Relaxed structures: GaN

Films of GaN with (110) faces were cut to different thicknesses. Each has the bulk's composition, and bare surfaces. The in-plane lattice was held at the bulk's, and all atoms relaxed.

The (110) surface of GaN (F-43m), 6.4 Å film, relaxed in PBE (VASP):
8
Lattice="4.5493 0 0 0 3.2168 0 0 0 17.8251" pbc="T T F"
N 3.347 0 6.468
Ga 2.44 1.608 6.72
Ga 4.514 0 8.033
N 1.073 1.608 8.099
N 3.347 0 9.726
Ga 2.239 1.608 9.792
Ga 0.165 0 11.105
N 1.072 1.608 11.357

The (110) surface of GaN (F-43m), 8.0 Å film, relaxed in PBE (VASP):
10
Lattice="4.5493 0 0 0 3.2168 0 0 0 19.4335" pbc="T T F"
N 3.362 0 6.466
Ga 2.456 1.608 6.704
Ga 4.511 0 8.063
N 1.078 1.608 8.092
N 3.379 0 9.717
Ga 2.238 1.608 9.717
N 1.078 1.608 11.341
Ga 4.511 0 11.37
Ga 2.456 1.608 12.729
N 3.362 0 12.968

The (110) surface of GaN (F-43m), 9.7 Å film, relaxed in PBE (VASP):
12
Lattice="4.5493 0 0 0 3.2168 0 0 0 21.0419" pbc="T T F"
N 3.368 0 6.468
Ga 2.462 1.608 6.709
Ga 4.524 0 8.054
N 1.087 1.608 8.094
N 3.379 0 9.71
Ga 2.24 1.608 9.737
Ga 4.514 0 11.305
N 1.104 1.608 11.332
N 3.362 0 12.948
Ga 2.249 1.608 12.988
Ga 0.188 0 14.333
N 1.094 1.608 14.574

The (110) surface of GaN (F-43m), 11.3 Å film, relaxed in PBE (VASP):
14
Lattice="4.5493 0 0 0 3.2168 0 0 0 22.6502" pbc="T T F"
N 3.374 0 6.467
Ga 2.469 1.608 6.707
Ga 4.528 0 8.057
N 1.092 1.608 8.093
N 3.386 0 9.711
Ga 2.248 1.608 9.729
Ga 4.511 0 11.325
N 1.102 1.608 11.325
N 3.386 0 12.939
Ga 2.248 1.608 12.921
Ga 4.528 0 14.594
N 1.092 1.608 14.557
Ga 2.469 1.608 15.943
N 3.374 0 16.183
